Relaxed structures: ZrCu5Al7

One point defect at a time was put into ZrCu5Al7: Al vacancy (next to 7 Al, 6 Cu and 1 Zr); Al vacancy (next to 5 Al, 5 Cu and 2 Zr); Cu vacancy (next to 7 Al and 3 Cu). The perfect cell has 26 atoms. Its lattice was held, and the atoms relaxed.

A neutral Al vacancy (next to 7 Al, 6 Cu and 1 Zr) in ZrCu5Al7 (C2), 26-atom cell, relaxed in r2SCAN:
25
Lattice="2.5274 4.2728 4.2551 -2.5274 -4.2728 4.2551 7.5823 -4.2728 -4.2551" pbc="T T T"
Al 2.522 -1.692 -0.139
Al 7.589 -1.709 -0.128
Al 5.089 -5.615 -0.003
Al 5.088 -2.958 0.029
Al 2.527 -4.273 1.314
Al 2.52 0.013 1.854
Al 7.59 -0.013 1.854
Cu 3.795 -6.452 2.04
Cu 1.26 -2.094 2.04
Cu 8.844 -2.111 2.045
Cu 3.768 -2.107 2.065
Cu 6.334 -2.113 2.059
Cu 0.036 -4.269 2.258
Cu 5.019 -4.277 2.258
Al 5.055 0 2.923
Al 0 0 2.989
Al -0.006 -2.564 4.127
Al 5.061 -2.58 4.116
Zr 2.527 -4.273 4.242
Al 2.494 -1.315 4.285
Al 2.493 1.342 4.252
Cu -1.261 -2.162 6.3
Cu 1.249 -2.16 6.314
Cu 3.814 -2.166 6.32
Zr 0 0 8.457

A neutral Al vacancy (next to 7 Al, 6 Cu and 1 Zr) in ZrCu5Al7 (C2), 26-atom cell, relaxed in PBEsol:
25
Lattice="2.5246 4.2657 4.2423 -2.5246 -4.2657 4.2423 7.5735 -4.2656 -4.2423" pbc="T T T"
Al 2.52 -1.67 -0.142
Al 7.579 -1.693 -0.13
Al 5.088 -5.612 0.001
Al 5.088 -2.945 0.031
Al 2.524 -4.266 1.322
Al 2.517 0.015 1.852
Al 7.581 -0.015 1.852
Cu 3.792 -6.443 2.032
Cu 1.257 -2.089 2.032
Cu 8.83 -2.112 2.041
Cu 3.764 -2.102 2.057
Cu 6.33 -2.116 2.057
Cu 0.034 -4.261 2.242
Cu 5.015 -4.271 2.242
Al 5.049 0 2.912
Al 0 0 2.982
Al -0.005 -2.573 4.112
Al 5.054 -2.596 4.1
Zr 2.524 -4.266 4.231
Al 2.486 1.346 4.243
Al 2.486 -1.32 4.273
Cu -1.256 -2.153 6.283
Cu 3.809 -2.163 6.299
Cu 1.243 -2.15 6.299
Zr 0 0 8.422

A neutral Al vacancy (next to 5 Al, 5 Cu and 2 Zr) in ZrCu5Al7 (C2), 26-atom cell, relaxed in r2SCAN:
25
Lattice="2.5274 4.2728 4.2551 -2.5274 -4.2728 4.2551 7.5823 -4.2728 -4.2551" pbc="T T T"
Al 7.541 -4.228 -1.308
Al 2.529 -1.721 -0.119
Al 5.054 -5.596 0.014
Al 5.162 -2.937 -0.034
Al 2.556 -4.279 1.315
Al 7.56 -4.265 1.324
Al 7.597 -0.106 1.668
Al 2.51 0.001 1.879
Cu 3.794 -2.107 2.036
Cu 3.798 -6.439 2.085
Cu 6.3 -6.42 2.108
Cu 1.259 -2.115 2.052
Cu 6.335 -2.134 2.056
Cu 8.829 -2.139 2.102
Cu 0.012 -4.286 2.268
Cu 5.046 -4.28 2.28
Al 5.108 -0.001 2.905
Al 5.06 -2.54 4.125
Zr 2.537 -4.261 4.226
Zr 7.575 -4.251 4.243
Al 0.002 -2.55 4.153
Al 2.533 -1.327 4.27
Al 2.386 1.353 4.271
Cu 1.243 -2.163 6.326
Cu 3.827 -2.182 6.315

A neutral Al vacancy (next to 5 Al, 5 Cu and 2 Zr) in ZrCu5Al7 (C2), 26-atom cell, relaxed in PBEsol:
25
Lattice="2.5246 4.2657 4.2423 -2.5246 -4.2657 4.2423 7.5735 -4.2656 -4.2423" pbc="T T T"
Al 7.519 -4.217 -1.307
Al 2.529 -1.702 -0.121
Zr 5.055 -8.501 -0.007
Al 5.049 -5.583 0.016
Al 5.174 -2.919 -0.035
Al 2.553 -4.27 1.324
Al 7.549 -4.253 1.333
Al 7.588 -0.144 1.583
Al 2.508 0.004 1.883
Cu 1.257 -2.106 2.046
Cu 3.792 -2.101 2.025
Cu 3.79 -6.437 2.07
Cu 6.291 -6.405 2.105
Cu 6.326 -2.139 2.06
Cu 8.817 -2.142 2.113
Cu 0.021 -4.279 2.251
Cu 5.031 -4.281 2.3
Al 5.115 0.002 2.892
Al 0.005 -2.567 4.143
Al 5.052 -2.532 4.108
Zr 2.524 -4.25 4.217
Al 2.527 -1.327 4.261
Al 2.365 1.372 4.265
Cu 1.24 -2.154 6.311
Cu 3.826 -2.188 6.294

A neutral Cu vacancy (next to 7 Al and 3 Cu) in ZrCu5Al7 (C2), 26-atom cell, relaxed in r2SCAN:
25
Lattice="2.5274 4.2728 4.2551 -2.5274 -4.2728 4.2551 7.5823 -4.2728 -4.2551" pbc="T T T"
Al 2.519 -1.696 -0.135
Al 7.608 -1.7 -0.101
Al 5.033 -5.619 0.01
Al 5.062 -2.938 0.01
Zr 10.1 -0.003 0.002
Al 2.516 -4.271 1.315
Al 2.536 0.02 1.85
Al 7.661 -0.069 1.888
Cu 3.775 -6.432 2.081
Cu 1.253 -2.098 2.05
Cu 3.784 -2.098 2.054
Cu 6.369 -2.123 2.076
Cu -0.005 -4.264 2.229
Cu 5.045 -4.267 2.23
Al 0.033 0.002 2.931
Al 5.067 -0.007 2.918
Al -0.081 -2.556 4.05
Al 5.048 -2.601 4.14
Zr 2.51 -4.269 4.236
Al 2.516 -1.328 4.253
Al 2.49 1.36 4.297
Al 0.032 0.033 5.597
Cu 1.253 -2.157 6.291
Cu 3.802 -2.203 6.304
Cu -1.251 -2.149 6.307

A neutral Cu vacancy (next to 7 Al and 3 Cu) in ZrCu5Al7 (C2), 26-atom cell, relaxed in PBEsol:
25
Lattice="2.5246 4.2657 4.2423 -2.5246 -4.2657 4.2423 7.5735 -4.2656 -4.2423" pbc="T T T"
Al 2.514 -1.674 -0.139
Al 7.595 -1.678 -0.106
Al 5.03 -5.621 0.009
Al 5.054 -2.923 0.011
Zr 10.086 -0.003 0.006
Al 2.514 -4.265 1.321
Al 2.533 0.024 1.848
Al 7.661 -0.075 1.89
Cu 1.257 -2.094 2.045
Cu 3.78 -2.092 2.047
Cu 3.771 -6.423 2.073
Cu 6.358 -2.118 2.07
Cu 0.003 -4.262 2.212
Cu 5.038 -4.26 2.211
Al 0.032 -0.002 2.922
Al 5.062 -0.007 2.908
Al -0.09 -2.568 4.026
Al 5.041 -2.622 4.123
Zr 2.504 -4.262 4.224
Al 2.516 -1.336 4.24
Al 2.476 1.371 4.296
Al 0.042 0.046 5.598
Cu 1.251 -2.152 6.271
Cu 3.799 -2.206 6.283
Cu -1.247 -2.142 6.288
